Magnetic moments of Gd2NiPtO6 (P21/c)

The starting structure is Materials Project mp-1212708.

VASP relaxed the atoms and the lattice in PBE+U, with PBE PAW potentials (O, Ni_pv, Gd, Pt), a 520 eV cutoff, Gaussian smearing of 0.05 eV, U = 6.2 eV on Ni d, U = 6 eV on Gd f and 5×4×3 k-points along the computed cell's own vectors. The spins are collinear and spin–orbit coupling is left out, so no moment has an orbital part. An atom's moment is the part within a sphere round it, so the atoms' moments needn't add up to the cell's. In a test, such moments on V to Ni lay typically 0.2 to 0.4 μB from measured ordered moments. In a test, a search of spin orders like the one below ended with antiparallel spins for three in four known antiferromagnets, and with parallel ones for seven in eight ferromagnets.

Computing times, on virtual CPUs of a shared server
Method | k-points | Work | Runs | Total CPU time
PBE+U (VASP) | 5×4×3 | 1 cell of 20 atoms, relaxed | 4 | 5.6 h
A total includes any relaxation, mostly from another method's geometry, and further runs for band edges, spin states, other properties or references, whose cells and meshes can differ.

The PBE+U formation energy is against the pure elements, each relaxed by the same method but with no U on Ni. It includes the fitted corrections of Wang et al. (2021) that the Materials Project uses: −0.687 eV for each O and −2.541 eV for each Ni. In a test on known compounds, such values lay typically 0.05 eV per atom from measured enthalpies, and over 0.18 in one case of ten. It doesn't show whether the crystal is stable against other compounds.

The crystal is monoclinic (P21/c). Its 20-atom cell in fractional coordinates:
a, b, c = 5.39, 5.777, 9.445 Å; α, β, γ = 90°, 124.92°, 90°
O 0.8683 0.4581 0.2515
O 0.1317 0.5419 0.7485
O 0.1317 0.9581 0.2485
O 0.8683 0.0419 0.7515
O 0.7574 0.8016 0.4415
O 0.2426 0.1984 0.5585
O 0.2426 0.3016 0.0585
O 0.7574 0.6984 0.9415
O 0.6336 0.3071 0.4432
O 0.3664 0.6929 0.5568
O 0.3664 0.8071 0.0568
O 0.6336 0.1929 0.9432
Ni 0.5 0.5 0
Ni 0.5 0 0.5
Gd 0.727 0.0744 0.2493
Gd 0.273 0.9256 0.7507
Gd 0.273 0.5744 0.2507
Gd 0.727 0.4256 0.7493
Pt 0 0.5 0.5
Pt 0 0 0

Spin moments in μB, in the same order of atoms:
PBE+U: 0.01 0.01 0.01 0.01 0.01 0.01 0.01 0.01 0.01 0.01 0.01 0.01 1.76 1.76 6.84 6.84 6.84 6.84 0.06 0.06

Property | Method and value
Net spin moment of the 20-atom cell | PBE+U gives 32.00 μB
Formation energy | PBE+U gives −2.521 eV/atom
Volume | PBE+U gives 12.06 Å³ per atom

In PBE+U the state given has parallel spins, and a gap at the computed k-points. Its spins started with sizes of 3 μB on Ni and 7 μB on Gd. The crystal was first relaxed from a start with parallel spins, and two other patterns of signs were then tried at that geometry. The first state is the one given. The nearest other had antiparallel spins that cancel, and lay within 1 meV per atom of Gd or Ni of it, above or below. So small a difference leaves the true order open. The relaxation kept the symmetry of the atoms and their starting spins. Any distortions of under 0.02 Å were then averaged out.